Relaxed structures: Nb2C

Films of Nb2C were cut with (10-10) or (11-20) faces. Each has the bulk's composition, and bare surfaces. The in-plane lattice was held at the bulk's, and all atoms relaxed.

The (11-20) surface of Nb2C (P-3m1), 12.5 Å film, relaxed in PBE (GPAW):
24
Lattice="4.9795 0 0 0 5.4247 0 0 0 23.9744" pbc="T T F"
Nb 3.818 0.979 6.602
C 0 2.712 6.583
Nb 1.161 4.446 6.602
Nb 1.277 1.783 8.033
Nb 3.702 3.642 8.033
C 0 0 8.07
Nb 3.76 0.913 9.622
C 0 2.712 9.63
Nb 1.219 4.512 9.622
C 0 0 11.22
Nb 1.244 1.797 11.204
Nb 3.735 3.628 11.204
Nb 3.735 0.916 12.77
C 0 2.712 12.755
Nb 1.244 4.509 12.77
C 0 0 14.344
Nb 1.219 1.8 14.352
Nb 3.76 3.625 14.352
Nb 3.702 0.929 15.941
C 0 2.712 15.904
Nb 1.277 4.495 15.941
C 0 0 17.392
Nb 1.161 1.734 17.373
Nb 3.818 3.691 17.373
